Computed properties of Pb3HfZr2O9 (P4/mmm)

Pb3HfZr2O9 was built from Ba3HfTi2O9 (P4mm; itself made from BaTiO3 by substitution) by replacing Ti by Zr, then replacing Ba by Pb.

Method
PBE: plane-wave DFT (VASP), gave the structure
HSE06@PBE: hybrid DFT (GPAW), at the PBE geometry
SevenNet-l3i5: machine-learned potential, relaxed for itself
mBJ: DFT with a model potential (VASP), at the PBE geometry

Computing times, on virtual CPUs of a shared server
Method | k-points | One run
PBE (VASP) | 6×6×2 | not given
mBJ (VASP) | 6×6×2 | not given
HSE06@PBE (GPAW) | 4×4×1 | 4.8 min on 4 CPUs
SevenNet-l3i5 | n/a | under 1 s on 1 CPU
One run is the wall time to compute the 15-atom cell from scratch, at fixed geometry with those k-points, plus any analysis of its bands, orbitals and charges, which differs between methods.

A machine-learned potential finds that this structure, once disturbed, distorts and gains at least 42 meV per atom. The HSE06@PBE k-mesh misses a band edge, which was reached by a step of 0.09 eV along the PBE bands. Spin-orbit coupling is left out of the properties listed below, though the crystal holds Pb.

Structure
Tetragonal, P4/mmm (No. 123), with a = 4.175 Å, c = 12.530 Å
O 4i (0, 1/2, 0.1673), 1a (0, 0, 0), 2g (0, 0, 0.3348), 2e (0, 1/2, 1/2)
Zr 2g (0, 0, 0.1673)
Pb 1c (1/2, 1/2, 0), 2h (1/2, 1/2, 0.3346)
Hf 1b (0, 0, 1/2)

Hf has 6 O at 2.07 to 2.09 Å; Zr has 6 O at 2.09 to 2.10 Å.

Stability
At 0 K, SevenNet-l3i5 finds it unstable, with imaginary vibration at the zone centre (down to 130i cm⁻¹).

Properties
Band gap (eV): PBE gives 2.35, HSE06@PBE gives 3.41, mBJ gives 3.46
Formation energy (eV/atom): PBE gives −2.492, SevenNet-l3i5 gives −2.433
Volume per atom (Å³): PBE gives 14.56, SevenNet-l3i5 gives 14.73

In PBE the gap is indirect; the valence edge is mainly O p; the conduction edge is mainly Pb p.